Crystal record: In4PAsBi2 (P-42m)

In4PAsBi2 was modelled from In4PAsSb2 (P-42m; itself made from InAs by substitution) by replacing Sb by Bi.

Method
VASP relaxed the cell in r2SCAN, with PBE PAW potentials (P, As, In_d, Bi_d), a 520 eV cutoff, Gaussian smearing of 0.1 eV. A copy was also relaxed with PBEsol (VASP).

Computing times, on virtual CPUs of a shared Intel Xeon server
Method | k-points | One run
r2SCAN (VASP) | 7×7×7 | 5.8 min on 2 CPUs
PBEsol (VASP) | 7×7×7 | 6.2 min on 1 CPU
HSE06 (VASP) | 4×4×4 | 24 min on 16 CPUs
B3LYP (VASP) | 4×4×4 | 9.3 min on 16 CPUs
One run is the wall time to compute the 8-atom cell from scratch, at fixed geometry with those k-points, plus any analysis of its bands, orbitals and charges, which differs between methods.

The formation energy's elemental references include orthorhombic P. The thermal expansion is from quasi-harmonic theory to first order, for the perfect crystal. Against 74 measured crystals, r2SCAN's mean coefficient was typically 10% off, and one time in ten 30% or more. PBEsol's was no worse, at 9% and 21%. The phonons were computed in supercells, with k-meshes of their own. The learned potential's expansion is only a rough guide: typically 10% off PBEsol's, and at times a third or more. The heat capacity is that of harmonic phonons and any free electrons at the static lattice, with the work of expansion. Against 65 measured crystals, the heat capacity in r2SCAN or PBEsol was typically 1.5% off, and one time in ten 5% or more.

Structure
The crystal is tetragonal, P-42m (No. 111), with a = 6.353 Å, c = 6.424 Å. Its sites are P 1d (1/2, 1/2, 0); As 1a (0, 0, 0); In 4n (0.255, 0.745, 0.223); Bi 2f (0, 1/2, 1/2).

Properties
Formation energy (eV/atom): r2SCAN gives −0.167, PBEsol gives −0.015
Volume per atom (Å³): r2SCAN gives 32.41, PBEsol gives 31.96
Mean linear thermal expansion coefficient at 300 K (10⁻⁶/K): r2SCAN gives 4.75, PBEsol gives 2.89
Heat capacity at constant pressure at 300 K (J/(K·mol of atoms)): r2SCAN gives 24.0, PBEsol gives 24.0

It has no band gap in r2SCAN. The machine-learned potential PET-OMAD-S disagrees on the mean linear thermal expansion coefficient at 300 K, giving 6.75 × 10⁻⁶/K.

Stability
At 0 K, r2SCAN finds no imaginary vibration at the zone centre.